Orthorhombic CsAuZnSe2 from first principles

The starting structure is a calculated one, made by putting other elements into a structure from the Materials Project or the Crystallography Open Database and relaxing it with the learned potential PET-OMat.

Method
r2SCAN: meta-GGA DFT (our DFT code), gave the structure
PBEsol: plane-wave DFT (our DFT code), relaxed for itself
SevenNet-0: machine-learned potential, relaxed for itself
r2SCAN+D4: meta-GGA DFT (our DFT code), relaxed for itself

Computing times, on virtual CPUs of a shared AMD EPYC server
Method | k-points | One run
r2SCAN (our DFT code) | 5×5×4 | 1.9 min on 1 CPU
r2SCAN (VASP) | 5×5×4 | not given
PBEsol (our DFT code) | 5×5×4 | 68 s on 1 CPU
r2SCAN+D4 (our DFT code) | 5×5×4 | 49 s on 1 CPU
HSE06 (our DFT code) | 2×2×2 | 43 s on 1 CPU
HSE06 (VASP) | 2×2×2 | not given
SevenNet-0 | n/a | under 1 s on 1 CPU
One run is the wall time to compute the 10-atom cell from scratch, at fixed geometry with those k-points, plus any analysis of its bands, orbitals and charges, which differs between methods. Semilocal runs correct the energies, forces and stresses of HSE06 (our DFT code) and HSE06 (VASP) for a coarse k-mesh, and a single run's time leaves them out.

Structure
The crystal is orthorhombic (Cmme). Its primitive cell in POSCAR format:
CsAuZnSe2
1.0
3.1676 -6.9098 0
3.1676 6.9098 0
0 0 6.6896
Zn Se Cs Au
2 4 2 2
Direct
0.75 0.75 0
0.25 0.25 0
0.3994 0.6006 0.8004
0.6006 0.3994 0.1996
0.1006 0.8994 0.8004
0.8994 0.1006 0.1996
0.25 0.75 0.269
0.75 0.25 0.731
0.5 0.5 0.5
0 0 0.5

Properties
Property | Method and value
Formation energy (eV/atom) | r2SCAN gives −0.891, PBEsol gives −0.718, SevenNet-0 gives −0.744, r2SCAN+D4 gives −0.865
Mean static permittivity | r2SCAN+D4 gives 9.3
Bulk modulus (GPa) | PBEsol gives 23, SevenNet-0 gives 16
Long-wavelength refractive index | r2SCAN+D4 gives 2.33
Shear modulus (GPa) | PBEsol gives 10, SevenNet-0 gives 5

Stability
At 0 K, PBEsol finds no imaginary vibration at the zone centre, though SevenNet-0 finds a vibration that is very soft or unstable.